WC3O8 (C2)

WC3O8 was built from TeSi3O8 (C2; itself made from SiO2 by substitution) by replacing Te by W, then replacing Si by C.

The geometry is from PBEsol (GPAW, 800 eV cutoff) under symmetry constraints. Values from PBE (VASP) follow a separate relaxation.

Computing times, on virtual CPUs of a shared server
Method | k-points | One run
PBEsol (GPAW) | 6×6×4 | 5.2 min on 2 CPUs
PBE (VASP) | 6×6×4 | not given
r2SCAN (VASP) | 6×6×4 | not given
One run is the wall time to compute the 12-atom cell from scratch, at fixed geometry with those k-points, plus any analysis of its bands, orbitals and charges, which differs between methods.

An atom moved by 1.2 Å as the cell relaxed, so its bonds may not be those that it was built with. The cell's proportions changed by 38% as it relaxed. The formation energy's elemental references include diamond-cubic C.

The crystal is monoclinic (C2). Its primitive cell in fractional coordinates:
a, b, c = 4.085, 4.085, 6.651 Å; α, β, γ = 89.41°, 89.41°, 94.85°
O 0.9347 0.6459 0.0442
O 0.8993 0.165 0.7851
O 0.835 0.1007 0.2149
O 0.3357 0.5668 0.8258
O 0.3541 0.0653 0.9558
O 0.4332 0.6643 0.1742
O 0.3367 0.1744 0.5904
O 0.8256 0.6633 0.4096
C 0.7653 0.7797 0.1988
C 0.2627 0.7373 0
C 0.2203 0.2347 0.8012
W 0.7976 0.2024 0.5

W has 4 O at 1.95 to 1.96 Å; C has 4 O at 1.32 to 1.51 Å.

At 0 K, local-orbital LDA in the program SIESTA finds no imaginary vibration at the zone centre.

Method | Formation energy (eV/atom) | Volume per atom (Å³)
PBEsol | −1.048 | 9.22
PBE | −0.955 | 9.67

It has no band gap in PBEsol. Local-orbital LDA in the program SIESTA disagrees on the formation energy, giving −1.349 eV/atom. The machine-learned potential SevenNet-l3i5 has no result, as it relaxes the parent to another structure.